Relaxed structures: Sc6Fe3Zn3BC2

In Sc6Fe3Zn3BC2, every Fe atom was replaced by Ni or Ru. Each began in the structure of Sc6Fe3Zn3BC2, and the atoms and the lattice relaxed within its symmetry.

Sc6Ni3Zn3BC2 (C2/m), relaxed in PBEsol (VASP):
{"group": "C2/m", "cell": {"a": 9.78, "b": 6.38, "c": 7.413, "beta": 101.31}, "sites": [["B", "2a", 0, 0, 0], ["C", "4i", 0.1684, 0.5, 0.6618], ["Ni", "2d", 0, 0.5, 0.5], ["Ni", "4i", 0.1617, 0, 0.1755], ["Sc", "4f", 0.25, 0.25, 0.5], ["Sc", "8j", 0.0928, 0.255, 0.8313], ["Zn", "2c", 0, 0, 0.5], ["Zn", "4i", 0.1574, 0.5, 0.1699]]}

Sc6Ru3Zn3BC2 (C2/m), relaxed in PBEsol (VASP):
{"group": "C2/m", "cell": {"a": 10.019, "b": 6.383, "c": 7.498, "beta": 97.91}, "sites": [["B", "2a", 0, 0, 0], ["C", "4i", 0.1661, 0.5, 0.6649], ["Ru", "2d", 0, 0.5, 0.5], ["Ru", "4i", 0.1733, 0, 0.1608], ["Sc", "4f", 0.25, 0.25, 0.5], ["Sc", "8j", 0.0676, 0.2558, 0.8187], ["Zn", "2c", 0, 0, 0.5], ["Zn", "4i", 0.1838, 0.5, 0.1422]]}
